Relaxed structures: Cd5Zn3Se2Te6

One point defect at a time was put into Cd5Zn3Se2Te6: Zn vacancy (next to 3 Se and 1 Te); Te vacancy (site 1 of 6); Se interstitial. The perfect cell has 48 atoms. Its lattice was held, and the atoms relaxed.

Cd5Zn3Se2Te6 (R3m), relaxed in r2SCAN:
{"group": "R3m", "cell": {"a": 4.433, "c": 87.816}, "sites": [["Cd", "3a", 0, 0, 0.1315], ["Cd", "3a", 0, 0, 0.3754], ["Cd", "3a", 0, 0, 0.6194], ["Cd", "3a", 0, 0, 0.7535], ["Cd", "3a", 0, 0, 0.9974], ["Se", "3a", 0, 0, 0.5344], ["Se", "3a", 0, 0, 0.9029], ["Te", "3a", 0, 0, 0.0294], ["Te", "3a", 0, 0, 0.1636], ["Te", "3a", 0, 0, 0.2735], ["Te", "3a", 0, 0, 0.4074], ["Te", "3a", 0, 0, 0.6514], ["Te", "3a", 0, 0, 0.7854], ["Zn", "3a", 0, 0, 0.2435], ["Zn", "3a", 0, 0, 0.5065], ["Zn", "3a", 0, 0, 0.8751]]}

Cd5Zn3Se2Te6 (R3m), relaxed in PBEsol:
{"group": "R3m", "cell": {"a": 4.394, "c": 86.958}, "sites": [["Cd", "3a", 0, 0, 0.1314], ["Cd", "3a", 0, 0, 0.3754], ["Cd", "3a", 0, 0, 0.6195], ["Cd", "3a", 0, 0, 0.7534], ["Cd", "3a", 0, 0, 0.9974], ["Se", "3a", 0, 0, 0.5344], ["Se", "3a", 0, 0, 0.9031], ["Te", "3a", 0, 0, 0.0294], ["Te", "3a", 0, 0, 0.1635], ["Te", "3a", 0, 0, 0.2736], ["Te", "3a", 0, 0, 0.4074], ["Te", "3a", 0, 0, 0.6515], ["Te", "3a", 0, 0, 0.7854], ["Zn", "3a", 0, 0, 0.2435], ["Zn", "3a", 0, 0, 0.5063], ["Zn", "3a", 0, 0, 0.875]]}

A neutral Zn vacancy (next to 3 Se and 1 Te) in Cd5Zn3Se2Te6 (R3m), 48-atom cell, relaxed in r2SCAN:
47
Lattice="0 -7.6781 0 -6.6494 -3.839 0 2.2165 -1.2797 -29.2721" pbc="T T T"
Te -2.216 -8.965 -26.733
Te -4.439 -5.115 -26.737
Te 0.006 -5.115 -26.733
Cd -4.433 -10.239 -25.597
Cd -2.218 -6.398 -25.62
Cd 0.001 -2.559 -25.597
Te -4.433 -10.243 -22.775
Te -2.222 -6.395 -22.791
Te 0.005 -2.556 -22.775
Cd -4.429 -7.683 -21.637
Cd -0.011 -7.672 -21.637
Cd -2.21 -3.84 -21.637
Te -4.433 -7.698 -18.827
Te -0.019 -7.667 -18.827
Te -2.2 -3.829 -18.827
Cd -4.434 -5.118 -17.725
Cd -2.217 -8.958 -17.629
Cd 0 -5.118 -17.629
Te -4.434 -5.118 -14.926
Te -2.217 -8.958 -14.829
Te -0.001 -5.118 -14.829
Zn -4.433 -10.279 -13.978
Zn -2.253 -6.377 -13.978
Zn 0.036 -2.538 -13.978
Se -4.433 -10.299 -11.551
Se -2.271 -6.367 -11.552
Se 0.053 -2.528 -11.551
Zn 0.234 -7.813 -10.791
Zn -4.433 -7.408 -10.791
Zn -2.45 -3.974 -10.791
Se -4.432 -7.966 -8.465
Se -0.248 -7.535 -8.465
Se -1.967 -3.695 -8.465
Zn -2.216 -8.958 -7.964
Zn 0.001 -5.119 -7.964
Te -4.433 -5.119 -5.718
Te -2.216 -8.958 -5.232
Te 0.001 -5.119 -5.232
Cd -4.432 -10.406 -4.278
Cd -2.362 -6.314 -4.277
Cd 0.147 -2.476 -4.278
Te -4.432 -10.254 -1.422
Te -2.231 -6.39 -1.422
Te 0.015 -2.552 -1.422
Cd -4.432 -7.687 -0.297
Cd -0.007 -7.674 -0.301
Cd -2.209 -3.835 -0.297

A neutral Zn vacancy (next to 3 Se and 1 Te) in Cd5Zn3Se2Te6 (R3m), 48-atom cell, relaxed in PBEsol:
47
Lattice="0 -7.6101 0 -6.5906 -3.8051 0 2.1969 -1.2684 -28.986" pbc="T T T"
Te -2.197 -8.888 -26.481
Te -4.402 -5.069 -26.483
Te 0.008 -5.069 -26.481
Cd -4.394 -10.147 -25.351
Cd -2.198 -6.341 -25.382
Cd 0 -2.536 -25.351
Te -4.394 -10.149 -22.556
Te -2.199 -6.341 -22.578
Te 0.002 -2.535 -22.556
Cd -4.388 -7.61 -21.429
Cd -0.008 -7.605 -21.429
Cd -2.194 -3.81 -21.429
Te -4.393 -7.617 -18.645
Te -0.007 -7.606 -18.645
Te -2.191 -3.803 -18.645
Cd -2.197 -8.879 -17.48
Cd -4.394 -5.073 -17.512
Cd 0.001 -5.073 -17.48
Te -2.197 -8.879 -14.703
Te -4.394 -5.073 -14.737
Te 0 -5.073 -14.703
Zn -4.394 -10.161 -13.837
Zn -2.209 -6.335 -13.838
Zn 0.012 -2.53 -13.837
Se -4.394 -10.17 -11.417
Se -2.217 -6.33 -11.418
Se 0.02 -2.525 -11.417
Zn -4.394 -7.567 -10.713
Zn 0.037 -7.631 -10.713
Zn -2.234 -3.827 -10.713
Se -4.393 -7.846 -8.328
Se -0.203 -7.493 -8.328
Se -1.993 -3.688 -8.328
Zn -2.196 -8.879 -7.855
Zn 0.001 -5.074 -7.855
Te -4.394 -5.073 -5.745
Te -2.197 -8.878 -5.154
Te 0 -5.074 -5.154
Cd -4.393 -10.344 -4.248
Cd -2.369 -6.243 -4.249
Cd 0.171 -2.438 -4.248
Te -4.394 -10.168 -1.421
Te -2.216 -6.331 -1.421
Te 0.018 -2.526 -1.421
Cd -4.394 -7.622 -0.305
Cd -0.011 -7.604 -0.306
Cd -2.186 -3.799 -0.305

A neutral Te vacancy (site 1 of 6) in Cd5Zn3Se2Te6 (R3m), 48-atom cell, relaxed in r2SCAN:
47
Lattice="0 -7.6781 0 -6.6494 -3.839 0 2.2165 -1.2797 -29.2721" pbc="T T T"
Cd 1.967 -8.813 -28.69
Te -2.198 -9.132 -26.682
Te 0.16 -5.047 -26.682
Cd -4.509 -10.947 -26.084
Cd 0.577 -2.138 -26.084
Cd -1.754 -6.665 -25.446
Te -4.341 -10.373 -23.147
Te 0.163 -2.571 -23.147
Te -2.078 -6.479 -22.719
Cd -4.418 -7.823 -21.902
Cd -2.083 -3.78 -21.902
Cd 0.242 -7.818 -21.74
Te -4.382 -7.732 -19.037
Te -2.145 -3.856 -19.037
Te 0.071 -7.719 -18.93
Cd -2.183 -9.002 -17.826
Cd -4.341 -5.172 -17.847
Cd 0.055 -5.126 -17.826
Te -2.216 -8.96 -14.979
Te -4.42 -5.126 -14.991
Te 0.002 -5.118 -14.979
Zn -4.435 -10.241 -14.099
Zn -2.217 -6.398 -14.093
Zn 0.002 -2.556 -14.099
Se -4.462 -10.224 -11.622
Se -2.242 -6.384 -11.618
Se -0.026 -2.54 -11.622
Zn -4.468 -7.657 -10.931
Zn -0.036 -7.657 -10.918
Zn -2.252 -3.819 -10.931
Se -4.489 -7.643 -8.462
Se -2.275 -3.808 -8.462
Se -0.063 -7.642 -8.445
Zn -2.289 -8.934 -7.767
Zn -4.505 -5.077 -7.774
Zn -0.057 -5.068 -7.767
Te -2.357 -8.938 -5.103
Te -4.519 -5.069 -5.111
Te -0.087 -5.006 -5.103
Cd -2.276 -6.364 -4.021
Cd -4.598 -10.21 -3.918
Cd -0.106 -2.43 -3.918
Te -2.248 -6.38 -1.184
Te -4.759 -10.23 -1.071
Te -0.17 -2.281 -1.071
Cd -4.582 -7.56 -0.231
Cd -2.393 -3.769 -0.231

A neutral Te vacancy (site 1 of 6) in Cd5Zn3Se2Te6 (R3m), 48-atom cell, relaxed in PBEsol:
47
Lattice="0 -7.6101 0 -6.5906 -3.8051 0 2.1969 -1.2684 -28.986" pbc="T T T"
Cd 1.945 -8.733 -28.364
Te -2.179 -9.069 -26.421
Te 0.174 -4.994 -26.421
Cd -4.471 -10.853 -25.83
Cd 0.573 -2.117 -25.83
Cd -1.733 -6.61 -25.213
Te -4.306 -10.28 -22.937
Te 0.159 -2.546 -22.937
Te -2.057 -6.422 -22.503
Cd -4.379 -7.75 -21.705
Cd -2.069 -3.748 -21.705
Cd 0.238 -7.748 -21.54
Te -4.343 -7.665 -18.868
Te -2.124 -3.822 -18.868
Te 0.072 -7.652 -18.757
Cd -2.163 -8.922 -17.668
Cd -4.299 -5.128 -17.691
Cd 0.055 -5.081 -17.668
Te -4.378 -5.082 -14.864
Te -2.194 -8.882 -14.85
Te 0.004 -5.074 -14.85
Zn -4.393 -10.153 -13.978
Zn -2.195 -6.343 -13.97
Zn 0.005 -2.534 -13.978
Se -4.422 -10.135 -11.512
Se -2.221 -6.328 -11.507
Se -0.025 -2.518 -11.512
Zn -4.426 -7.591 -10.829
Zn -0.034 -7.591 -10.815
Zn -2.23 -3.786 -10.829
Se -4.449 -7.575 -8.367
Se -2.255 -3.775 -8.367
Se -0.063 -7.574 -8.347
Zn -2.268 -8.854 -7.68
Zn -4.461 -5.034 -7.688
Zn -0.057 -5.024 -7.68
Te -2.346 -8.861 -5.03
Te -4.478 -5.025 -5.039
Te -0.089 -4.953 -5.03
Cd -2.254 -6.309 -3.96
Cd -4.568 -10.122 -3.857
Cd -0.109 -2.399 -3.857
Te -2.217 -6.33 -1.15
Te -4.736 -10.146 -1.037
Te -0.172 -2.241 -1.037
Cd -4.546 -7.492 -0.229
Cd -2.375 -3.732 -0.229

A neutral Se interstitial in Cd5Zn3Se2Te6 (R3m), 48-atom cell, relaxed in r2SCAN:
49
Lattice="0 -7.6781 0 -6.6494 -3.839 0 2.2165 -1.2797 -29.2721" pbc="T T T"
Te -2.211 -8.948 -26.778
Te -4.444 -5.12 -26.755
Te 0.005 -5.119 -26.771
Cd -4.422 -10.228 -25.674
Cd -2.214 -6.393 -25.67
Cd -0.007 -2.563 -25.659
Te -4.364 -10.2 -22.86
Te -2.173 -6.37 -22.855
Te 0.041 -2.538 -22.848
Cd 0.064 -7.64 -21.789
Cd -4.387 -7.645 -21.741
Cd -2.167 -3.821 -21.732
Te 0.137 -7.603 -18.975
Te -4.347 -7.611 -18.927
Te -2.113 -3.804 -18.921
Cd -2.085 -8.884 -17.924
Cd -4.339 -5.057 -17.795
Cd 0.107 -5.074 -17.796
Te -2.041 -8.859 -15.105
Te 0.128 -5.065 -14.974
Te -4.321 -5.04 -14.974
Zn -4.256 -10.139 -14.269
Zn -2.107 -6.343 -14.174
Zn 0.105 -2.497 -14.173
Se -3.601 -9.759 -11.926
Se -2.21 -6.298 -11.72
Se 0.092 -2.607 -11.719
Zn -4.314 -7.38 -10.976
Zn -1.893 -3.89 -10.974
Zn -0.51 -7.972 -10.877
Se -5.152 -10.662 -10.341
Se -4.532 -7.657 -8.569
Se -2.245 -3.935 -8.567
Se -0.36 -7.884 -8.353
Zn -4.566 -5.165 -8.009
Zn -0.111 -5.218 -8.002
Zn -2.476 -9.103 -7.85
Te -0.058 -5.185 -5.343
Te -4.523 -5.132 -5.348
Te -2.382 -9.05 -5.225
Cd -2.306 -6.432 -4.281
Cd -0.077 -2.614 -4.281
Cd -4.58 -10.322 -4.1
Te -2.262 -6.419 -1.451
Te -0.048 -2.581 -1.45
Te -4.496 -10.27 -1.32
Cd -4.479 -7.667 -0.321
Cd -0.088 -7.723 -0.292
Cd -2.235 -3.877 -0.315

A neutral Se interstitial in Cd5Zn3Se2Te6 (R3m), 48-atom cell, relaxed in PBEsol:
49
Lattice="0 -7.6101 0 -6.5906 -3.8051 0 2.1969 -1.2684 -28.986" pbc="T T T"
Te -2.19 -8.864 -26.524
Te -4.405 -5.07 -26.499
Te 0.009 -5.07 -26.516
Cd -4.38 -10.134 -25.426
Cd -2.192 -6.331 -25.427
Cd -0.007 -2.536 -25.414
Te -4.326 -10.11 -22.638
Te -2.155 -6.313 -22.638
Te 0.038 -2.515 -22.628
Cd 0.061 -7.572 -21.577
Cd -4.35 -7.576 -21.535
Cd -2.149 -3.788 -21.522
Te 0.126 -7.542 -18.788
Te -4.314 -7.548 -18.746
Te -2.098 -3.775 -18.737
Cd -2.077 -8.812 -17.742
Cd -4.306 -5.017 -17.627
Cd 0.103 -5.034 -17.625
Te -2.045 -8.8 -14.947
Te -4.291 -5.012 -14.832
Te 0.119 -5.031 -14.829
Zn -4.239 -10.074 -14.107
Zn -2.092 -6.301 -14.042
Zn 0.093 -2.483 -14.039
Se -3.565 -9.69 -11.779
Se -2.182 -6.252 -11.599
Se 0.094 -2.578 -11.599
Zn -4.274 -7.334 -10.874
Zn -1.869 -3.86 -10.864
Zn -0.533 -7.913 -10.733
Se -5.093 -10.623 -10.147
Se -4.503 -7.584 -8.479
Se -2.201 -3.896 -8.468
Se -0.378 -7.791 -8.218
Zn -4.516 -5.058 -8.009
Zn -0.077 -5.169 -7.925
Zn -2.493 -9.037 -7.781
Te -4.473 -5.066 -5.34
Te -0.038 -5.129 -5.281
Te -2.355 -8.958 -5.173
Cd -2.287 -6.353 -4.258
Cd -0.055 -2.568 -4.256
Cd -4.526 -10.235 -4.053
Te -2.238 -6.354 -1.453
Te -0.041 -2.548 -1.451
Te -4.45 -10.174 -1.301
Cd -4.433 -7.588 -0.328
Cd -0.087 -7.649 -0.297
Cd -2.204 -3.838 -0.32
